Relaxed structures: NiTaF6

The Ni and Ta atoms of NiTaF6 were arranged in different patterns on the sites that they share. All patterns used one cell of 16 atoms with 4 of these sites, and the atoms and the lattice relaxed.

NiTaF6 (I4/mmm), spin-polarized, relaxed in PBEsol (VASP):
{"group": "I4/mmm", "cell": {"a": 5.708, "c": 8.011}, "sites": [["F", "4e", 0, 0, 0.2593], ["F", "8h", 0.2387, 0.2387, 0.5], ["Ni", "2a", 0, 0, 0], ["Ta", "2b", 0, 0, 0.5]]}

NiTaF6 (I4/mmm), spin-polarized, relaxed in PBEsol+U (our DFT code):
{"group": "I4/mmm", "cell": {"a": 5.946, "c": 7.945}, "sites": [["F", "4e", 0, 0, 0.2586], ["F", "8h", 0.2263, 0.2263, 0.5], ["Ni", "2a", 0, 0, 0], ["Ta", "2b", 0, 0, 0.5]]}

NiTaF6 (I4/mmm), spin-polarized, relaxed in r2SCAN (our DFT code):
{"group": "I4/mmm", "cell": {"a": 5.755, "c": 7.896}, "sites": [["F", "4e", 0, 0, 0.2533], ["F", "8h", 0.2368, 0.2368, 0.5], ["Ni", "2a", 0, 0, 0], ["Ta", "2b", 0, 0, 0.5]]}

NiTaF6 (P4/mmm), P4/mmm order with 67% unlike pairs, spin-polarized, relaxed in PBEsol (VASP):
{"group": "P4/mmm", "cell": {"a": 5.718, "c": 3.957}, "sites": [["F", "1b", 0, 0, 0.5], ["F", "1d", 0.5, 0.5, 0.5], ["F", "4j", 0.262, 0.262, 0], ["Ni", "1a", 0, 0, 0], ["Ta", "1c", 0.5, 0.5, 0]]}

NiTaF6 (P4/mmm), P4/mmm order with 67% unlike pairs, spin-polarized, relaxed in PBEsol+U (our DFT code) (doubtful):
{"group": "P4/mmm", "cell": {"a": 5.652, "c": 3.973}, "sites": [["F", "1b", 0, 0, 0.5], ["F", "1d", 0.5, 0.5, 0.5], ["F", "4j", 0.2559, 0.2559, 0], ["Ni", "1a", 0, 0, 0], ["Ta", "1c", 0.5, 0.5, 0]]}

NiTaF6 (P4/mmm), P4/mmm order with 67% unlike pairs, spin-polarized, relaxed in r2SCAN (our DFT code) (doubtful):
{"group": "P4/mmm", "cell": {"a": 5.634, "c": 3.977}, "sites": [["F", "1b", 0, 0, 0.5], ["F", "1d", 0.5, 0.5, 0.5], ["F", "4j", 0.2552, 0.2552, 0], ["Ni", "1a", 0, 0, 0], ["Ta", "1c", 0.5, 0.5, 0]]}

NiTaF6 (P4/mmm), P4/mmm order with 33% unlike pairs, spin-polarized, relaxed in PBEsol (VASP) (doubtful):
{"group": "P4/mmm", "cell": {"a": 3.989, "c": 8.007}, "sites": [["F", "2e", 0, 0.5, 0.5], ["F", "2f", 0, 0.5, 0], ["F", "2h", 0.5, 0.5, 0.2646], ["Ni", "1c", 0.5, 0.5, 0], ["Ta", "1d", 0.5, 0.5, 0.5]]}

NiTaF6 (P4/mmm), P4/mmm order with 33% unlike pairs, spin-polarized, relaxed in PBEsol+U (our DFT code):
{"group": "P4/mmm", "cell": {"a": 3.998, "c": 8.186}, "sites": [["F", "2e", 0, 0.5, 0.5], ["F", "2f", 0, 0.5, 0], ["F", "2h", 0.5, 0.5, 0.271], ["Ni", "1c", 0.5, 0.5, 0], ["Ta", "1d", 0.5, 0.5, 0.5]]}

NiTaF6 (P4/mmm), P4/mmm order with 33% unlike pairs, spin-polarized, relaxed in r2SCAN (our DFT code):
{"group": "P4/mmm", "cell": {"a": 4.006, "c": 8.029}, "sites": [["F", "2e", 0, 0.5, 0.5], ["F", "2f", 0, 0.5, 0], ["F", "2h", 0.5, 0.5, 0.2667], ["Ni", "1c", 0.5, 0.5, 0], ["Ta", "1d", 0.5, 0.5, 0.5]]}
